Triclinic LiAgPbSnS2Se2 from first principles

LiAgPbSnS2Se2 was built from Li2PbSnS2Se2 (C2) by replacing 50% of the Li by Ag in an ordered pattern.

Method
Our DFT code relaxed the cell in r2SCAN, with our DFT code's soft PAW datasets, plane waves to 500 eV, Gaussian smearing of 0.02 eV. That geometry also served for the hybrid HSE06 (our DFT code). A copy was also relaxed with PBEsol (our DFT code).

Computing times, on virtual CPUs of a shared AMD EPYC server
Method | k-points | One run
r2SCAN (our DFT code) | 5×5×5 | 2.4 min on 1 CPU
PBEsol (our DFT code) | 5×5×5 | 82 s on 1 CPU
TPSS (VASP) | 5×5×5 | not given
HSE06 (our DFT code) | 3×3×3 | 81 s on 1 CPU
DD-r2SCANH+SOC (our DFT code) | 3×3×3 | 12 min on 4 CPUs
One run is the wall time to compute the 8-atom cell from scratch, at fixed geometry with those k-points, plus any analysis of its bands, orbitals and charges, which differs between methods. One run of DD-r2SCANH+SOC (our DFT code) leaves out the run for its permittivity.

Spin-orbit coupling is left out of the properties listed below, though the crystal holds Pb. The formation energy's elemental references include the S8 molecule.

Structure
The crystal is triclinic (P1). Its primitive cell in extended XYZ format, in Å:
8
Lattice="5.4013 -3.5158 0.0051 5.3859 3.4915 -0.0041 -4.3226 0.0026 5.3518" pbc="T T T"
Ag 1.541 -0.072 1.448
Li 4.9 -0.028 3.905
S 5.15 -1.92 2.352
S 1.28 -2.036 3.08
Se 3.553 2.112 4.658
Se 2.954 2.179 0.624
Sn 3.25 -3.375 2.674
Pb 1.078 -0.345 5.35

Properties
Property | r2SCAN | HSE06 | PBEsol
Band gap (eV) | 1.53 | 2.08 | 0.97
Formation energy (eV/atom) | −0.651 | n/a | −0.520
Volume per atom (Å³) | 25.29 | n/a | 24.19
Bulk modulus (GPa) | n/a | n/a | 32
Harmonic-mean hole mass (m_e) | 0.77 | n/a | 0.63
Mean electronic permittivity | 7.34 | n/a | 9.32

In r2SCAN the gap is indirect; the valence edge is mainly Se p, S p and Ag d. mBEEF in the program VASP has no result, as its relaxation didn't settle in 14 steps.

Stability
At 0 K, r2SCAN finds a vibration that is very soft or unstable, though PBEsol finds no imaginary vibration at the zone centre. Its r2SCAN energy of mixing from Li2PbSnS2Se2 and Ag2PbSnS2Se2 in the C2 structure is +6 meV/atom.